Crystal record: NbPdTe4 (Cm)

This crystal was built from VPdTe4 (Cm) by replacing V by Nb.

How was it computed?
We optimised the atoms and lattice with plane-wave r2SCAN+rVV10 in VASP, keeping the symmetry. For comparison we relaxed it with rev-vdW-DF2 (VASP).

Computing times, on virtual CPUs of a shared Intel Xeon server
Method | k-points | One run
r2SCAN+rVV10 (VASP) | 10×7×10 | 2.6 min on 12 CPUs
rev-vdW-DF2 (VASP) | 10×7×10 | 2.3 min on 8 CPUs
One run is the wall time to compute the 6-atom cell from scratch, at fixed geometry with those k-points, plus any analysis of its bands, orbitals and charges, which differs between methods.

The density of states is a broadened average over interpolated bands, and can be 20% or more from the value at the Fermi level itself.

Where are the atoms?
The crystal is monoclinic (Cm). Its primitive cell in extended XYZ format, in Å:
6
Lattice="0 3.8135 0 -2.6072 0 5.9554 6.9967 -1.9067 -0.0772" pbc="T T T"
Nb -0.905 1.907 2.404
Pd -0.007 0 0.019
Te 4.174 1.907 3.167
Te -0.739 1.907 5.297
Te 4.903 0 -0.053
Te 1.092 0 2.49

What does the calculation predict?
Formation energy (eV/atom): r2SCAN+rVV10 gives −0.381, rev-vdW-DF2 gives −0.334
Volume per atom (Å³): r2SCAN+rVV10 gives 26.36, rev-vdW-DF2 gives 25.84
Density of states at E_F (states/eV per atom): r2SCAN+rVV10 gives 0.55, rev-vdW-DF2 gives 0.58

It has no band gap in r2SCAN+rVV10, and the states at the Fermi level are mainly Te p, Nb d and Pd d.